Relaxed structures: In6Ga2Se5S3

The amount of Br in In6Ga2Se5S3 was varied, by putting it in place of one Se atom (site 1 of 5) in cells of 32 and 16 atoms. In each cell the atoms and the lattice relaxed.

Br substituting for Se (site 1 of 5) in In6Ga2Se5S3 (Pm), 10% Br, spin-polarized, relaxed in PBE+D3(BJ) (GPAW):
32
Lattice="0 -7.8448 0 6.7857 -3.9224 0.0572 0.1403 3.9224 16.3662" pbc="T T T"
Se 1.217 -3.922 1.501
S 4.398 -9.787 1.558
S 4.398 -5.903 1.558
Br 1.107 -7.845 1.678
In 5.578 -7.845 2.726
Ga 2.367 -5.723 2.755
Ga 2.367 -2.122 2.755
In 5.198 -3.922 2.918
In 2.347 -5.818 5.375
In 2.347 -2.026 5.375
In 5.685 -7.845 5.504
In 5.758 -3.922 5.619
S 1.291 0 6.509
S 1.16 -3.922 6.563
Se 4.535 -5.896 6.852
Se 4.535 -1.949 6.852
Se 5.925 -3.922 9.648
Se 5.916 -7.845 9.653
S 2.332 -5.883 9.868
S 2.332 -1.962 9.868
Ga 1.29 -3.922 10.839
Ga 1.296 0 10.841
In 4.668 -5.881 10.928
In 4.668 -1.964 10.928
In 1.244 -3.922 13.475
In 1.249 0 13.481
In 4.659 -5.884 13.694
In 4.659 -1.961 13.694
Se 2.326 -1.965 14.881
Se 2.326 1.965 14.881
Se 5.82 -3.922 15.001
Se 5.818 0 14.997

Br substituting for Se (site 1 of 5) in In6Ga2Se5S3 (Pm), 20% Br, spin-polarized, relaxed in PBE+D3(BJ) (GPAW):
16
Lattice="0 -3.9092 0 -6.801 0 -0.1245 -0.3015 0 -16.3837" pbc="T T T"
S -2.756 -1.955 -14.993
Br -6.075 0 -14.894
Ga -4.762 -1.955 -13.732
In -2.173 0 -13.446
In -4.512 -1.955 -11.1
In -1.097 0 -10.878
S -5.641 0 -9.916
Se -2.342 -1.955 -9.602
Se -1.009 0 -6.807
S -4.612 -1.955 -6.628
Ga -5.667 0 -5.658
In -2.284 -1.955 -5.543
In -5.737 0 -3.022
In -2.322 -1.955 -2.778
Se -4.664 -1.955 -1.608
Se -1.166 0 -1.463
